Relaxed structures: GaAlPSb

In GaAlPSb, every P atom was replaced by N or As. Each began in the structure of GaAlPSb, and the atoms and the lattice relaxed within its symmetry.

GaAlPSb (Pmm2), relaxed in rev-vdW-DF2 (CP2K):
{"group": "Pmm2", "cell": {"a": 4.138, "b": 4.15, "c": 5.873}, "sites": [["Al", "1a", 0, 0, 0.0282], ["Ga", "1d", 0.5, 0.5, 0.4731], ["P", "1c", 0.5, 0, 0.2476], ["Sb", "1b", 0, 0.5, 0.751]]}

GaAlNSb (Pmm2), unstable to distortion according to a learned potential, relaxed in r2SCAN (our DFT code):
{"group": "Pmm2", "cell": {"a": 3.239, "b": 3.999, "c": 5.67}, "sites": [["Al", "1a", 0, 0, 0.0857], ["Ga", "1d", 0.5, 0.5, 0.3848], ["N", "1c", 0.5, 0, 0.2535], ["Sb", "1b", 0, 0.5, 0.7759]]}

GaAlAsSb (Pmm2), relaxed in rev-vdW-DF2 (CP2K):
{"group": "Pmm2", "cell": {"a": 4.232, "b": 4.242, "c": 5.984}, "sites": [["Al", "1a", 0, 0, 0.0184], ["As", "1c", 0.5, 0, 0.2478], ["Ga", "1d", 0.5, 0.5, 0.4829], ["Sb", "1b", 0, 0.5, 0.7509]]}

GaAlAsSb (Pmm2), held on the lattice of GaAlPSb, relaxed in PBEsol (our DFT code):
{"group": "Pmm2", "cell": {"a": 4.089, "b": 4.095, "c": 5.802}, "sites": [["Al", "1a", 0, 0, 0.98], ["As", "1b", 0, 0.5, 0.7504], ["Ga", "1d", 0.5, 0.5, 0.518], ["Sb", "1c", 0.5, 0, 0.2515]]}

GaAlAsSb (Pmm2), held on the lattice of GaAlPSb, relaxed in r2SCAN (our DFT code):
{"group": "Pmm2", "cell": {"a": 4.102, "b": 4.103, "c": 5.821}, "sites": [["Al", "1a", 0, 0, 0.9801], ["As", "1b", 0, 0.5, 0.7508], ["Ga", "1d", 0.5, 0.5, 0.5179], ["Sb", "1c", 0.5, 0, 0.2512]]}
